Relaxed structures: NiMoO4

In NiMoO4, one Ni atom in 4 (site 2 of 2) was replaced by Pd, In or Sb. All runs used one cell of 24 atoms, in which the atoms and the lattice relaxed.

Pd substituting for Ni (site 2 of 2) in NiMoO4 (C2/m), 1 in 4, spin-polarized, relaxed in r2SCAN:
24
Lattice="4.8681 -4.391 0.0027 4.8681 4.391 0.0027 -3.1573 0 7.0442" pbc="T T T"
O 1.238 0 0.346
O 6.173 -1.369 0.553
O 6.173 1.369 0.553
Mo 7.144 0 0.977
O 3.974 -3.029 1.822
O 3.974 3.029 1.822
Pd 0.736 0 2.404
O 6.96 0 2.895
O 2.089 -1.451 3.007
O 2.089 1.451 3.007
Mo 3.334 -2.49 3.552
Mo 3.334 2.49 3.552
O 4.6 -1.437 4.092
O 4.6 1.437 4.092
O -0.421 0 4.182
Ni 5.874 0 4.626
O 2.542 -3.059 5.195
O 2.542 3.059 5.195
Mo -0.587 0 6.087
O 0.379 -1.372 6.506
O 0.379 1.372 6.506
O 5.293 0 6.626
Ni 1.685 -2.75 7.021
Ni 1.685 2.75 7.021

Pd substituting for Ni (site 2 of 2) in NiMoO4 (C2/m), 1 in 4, spin-polarized, relaxed in PBEsol:
24
Lattice="4.8188 -4.3435 -0.0227 4.8188 4.3435 -0.0227 -3.1619 0 7.0565" pbc="T T T"
O 1.209 0 0.367
O 6.099 -1.371 0.512
O 6.099 1.371 0.512
Mo 7.082 0 0.934
O 3.921 -3.001 1.78
O 3.921 3.001 1.78
Pd 0.716 0 2.404
O 6.885 0 2.87
O 2.027 -1.445 2.994
O 2.027 1.445 2.994
Mo 3.286 -2.483 3.532
Mo 3.286 2.483 3.532
O 4.548 -1.411 4.066
O 4.548 1.411 4.066
O -0.432 0 4.175
Ni 5.793 0 4.586
O 2.494 -3.036 5.198
O 2.494 3.036 5.198
Mo -0.629 0 6.092
O 0.346 -1.376 6.507
O 0.346 1.376 6.507
O 5.214 0 6.571
Ni 1.633 -2.721 7.007
Ni 1.633 2.721 7.007

Pd substituting for Ni (site 2 of 2) in NiMoO4 (C2/m), 1 in 4, spin-polarized, relaxed in r2SCAN+rVV10:
24
Lattice="4.8523 -4.3709 -0.0034 4.8523 4.3709 -0.0034 -3.1558 0 7.031" pbc="T T T"
O 1.234 0 0.351
O 6.149 -1.37 0.545
O 6.149 1.37 0.545
Mo 7.122 0 0.964
O 3.952 -3.013 1.804
O 3.952 3.013 1.804
Pd 0.726 0 2.396
O 6.937 0 2.884
O 2.07 -1.444 3
O 2.07 1.444 3
Mo 3.32 -2.481 3.539
Mo 3.32 2.481 3.539
O 4.589 -1.429 4.074
O 4.589 1.429 4.074
O -0.424 0 4.169
Ni 5.854 0 4.608
O 2.534 -3.044 5.186
O 2.534 3.044 5.186
Mo -0.595 0 6.075
O 0.371 -1.373 6.489
O 0.371 1.373 6.489
O 5.264 0 6.595
Ni 1.671 -2.74 7.002
Ni 1.671 2.74 7.002

In substituting for Ni (site 2 of 2) in NiMoO4 (C2/m), 1 in 4, spin-polarized, relaxed in r2SCAN:
24
Lattice="4.8618 -4.3907 -0.0084 4.8618 4.3907 -0.0084 -3.169 0 7.1215" pbc="T T T"
O 1.228 0 0.365
O 6.161 -1.363 0.549
O 6.161 1.363 0.549
Mo 7.141 0 0.973
O 4.023 -3.023 1.851
O 4.023 3.023 1.851
In 0.78 0 2.398
O 6.97 0 2.909
O 2.03 -1.491 3.029
O 2.03 1.491 3.029
Mo 3.335 -2.512 3.599
Mo 3.335 2.512 3.599
O 4.581 -1.444 4.142
O 4.581 1.444 4.142
O -0.4 0 4.191
Ni 5.866 0 4.666
O 2.545 -3.074 5.255
O 2.545 3.074 5.255
Mo -0.645 0 6.129
O 0.337 -1.36 6.54
O 0.337 1.36 6.54
O 5.258 0 6.69
Ni 1.63 -2.712 7.062
Ni 1.63 2.712 7.062

In substituting for Ni (site 2 of 2) in NiMoO4 (C2/m), 1 in 4, spin-polarized, relaxed in PBEsol:
24
Lattice="4.8364 -4.346 -0.0357 4.8364 4.346 -0.0357 -3.1923 0 7.1562" pbc="T T T"
O 1.225 0 0.35
O 6.12 -1.371 0.517
O 6.12 1.371 0.517
Mo 7.113 0 0.932
O 3.957 -2.99 1.847
O 3.957 2.99 1.847
In 0.737 0 2.372
O 6.921 0 2.886
O 1.988 -1.471 3.039
O 1.988 1.471 3.039
Mo 3.277 -2.502 3.592
Mo 3.277 2.502 3.592
O 4.535 -1.422 4.12
O 4.535 1.422 4.12
O -0.406 0 4.201
Ni 5.779 0 4.656
O 2.515 -3.057 5.242
O 2.515 3.057 5.242
Mo -0.661 0 6.144
O 0.327 -1.364 6.558
O 0.327 1.364 6.558
O 5.213 0 6.683
Ni 1.607 -2.679 7.06
Ni 1.607 2.679 7.06

In substituting for Ni (site 2 of 2) in NiMoO4 (C2/m), 1 in 4, spin-polarized, relaxed in r2SCAN+rVV10:
24
Lattice="4.8455 -4.3729 -0.0121 4.8455 4.3729 -0.0121 -3.1637 0 7.1063" pbc="T T T"
O 1.224 0 0.366
O 6.139 -1.365 0.545
O 6.139 1.365 0.545
Mo 7.119 0 0.964
O 4.001 -3.01 1.834
O 4.001 3.01 1.834
In 0.774 0 2.389
O 6.946 0 2.903
O 2.009 -1.491 3.024
O 2.009 1.491 3.024
Mo 3.322 -2.503 3.588
Mo 3.322 2.503 3.588
O 4.57 -1.435 4.126
O 4.57 1.435 4.126
O -0.4 0 4.178
Ni 5.846 0 4.652
O 2.536 -3.06 5.247
O 2.536 3.06 5.247
Mo -0.646 0 6.115
O 0.334 -1.362 6.524
O 0.334 1.362 6.524
O 5.233 0 6.66
Ni 1.621 -2.705 7.044
Ni 1.621 2.705 7.044

Sb substituting for Ni (site 2 of 2) in NiMoO4 (C2/m), 1 in 4, spin-polarized, relaxed in r2SCAN:
24
Lattice="4.8241 -4.5778 -0.1449 4.8241 4.5778 -0.1449 -3.3503 0 7.0718" pbc="T T T"
O 6.095 -1.366 0.216
O 6.095 1.366 0.216
O 1.194 0 0.465
Mo 7.05 0 0.662
O 4.109 -3.26 1.765
O 4.109 3.26 1.765
Sb 0.87 0 2.499
O 1.925 -1.918 2.614
O 6.85 0 2.578
O 1.925 1.918 2.614
Mo 3.216 -2.732 3.452
Mo 3.216 2.732 3.452
O 4.338 -1.496 3.955
O 4.338 1.496 3.955
O -0.567 0 4.243
Ni 5.628 0 4.372
O 2.329 -3.243 5.096
O 2.329 3.243 5.096
Mo -0.859 0 6.157
O 5.036 0 6.388
O 0.102 -1.389 6.546
O 0.102 1.389 6.546
Ni 1.399 -2.832 6.9
Ni 1.399 2.832 6.9

Sb substituting for Ni (site 2 of 2) in NiMoO4 (C2/m), 1 in 4, spin-polarized, relaxed in PBEsol:
24
Lattice="4.7742 -4.3499 -0.0355 4.7742 4.3499 -0.0355 -3.146 0 7.3773" pbc="T T T"
O 1.281 0 0.204
O 6.039 -1.381 0.559
O 6.039 1.381 0.559
Mo 7.009 0 1.01
O 3.883 -2.963 1.961
O 3.883 2.963 1.961
Sb 0.785 0 2.38
O 6.804 0 2.958
O 1.82 -1.534 3.366
O 1.82 1.534 3.366
Mo 3.232 -2.513 3.722
Mo 3.232 2.513 3.722
O -0.359 0 4.227
O 4.436 -1.381 4.262
O 4.436 1.381 4.262
Ni 5.709 0 4.812
O 2.516 -3.1 5.385
O 2.516 3.1 5.385
Mo -0.589 0 6.228
O 0.38 -1.381 6.661
O 0.38 1.381 6.661
O 5.163 0 6.98
Ni 1.633 -2.701 7.213
Ni 1.633 2.701 7.213

Sb substituting for Ni (site 2 of 2) in NiMoO4 (C2/m), 1 in 4, spin-polarized, relaxed in r2SCAN+rVV10:
24
Lattice="4.7976 -4.5679 -0.1696 4.7976 4.5679 -0.1696 -3.3689 0 7.0431" pbc="T T T"
O 6.066 -1.367 0.162
O 6.066 1.367 0.162
O 1.189 0 0.479
Mo 7.019 0 0.607
O 4.069 -3.262 1.727
O 4.069 3.262 1.727
Sb 0.87 0 2.512
O 6.79 0 2.526
O 1.879 -1.923 2.569
O 1.879 1.923 2.569
Mo 3.174 -2.733 3.409
Mo 3.174 2.733 3.409
O 4.291 -1.49 3.902
O 4.291 1.49 3.902
O -0.586 0 4.226
Ni 5.572 0 4.303
O 2.289 -3.236 5.058
O 2.289 3.236 5.058
Mo -0.889 0 6.139
O 4.981 0 6.303
O 0.071 -1.392 6.519
O 0.071 1.392 6.519
Ni 1.361 -2.833 6.852
Ni 1.361 2.833 6.852
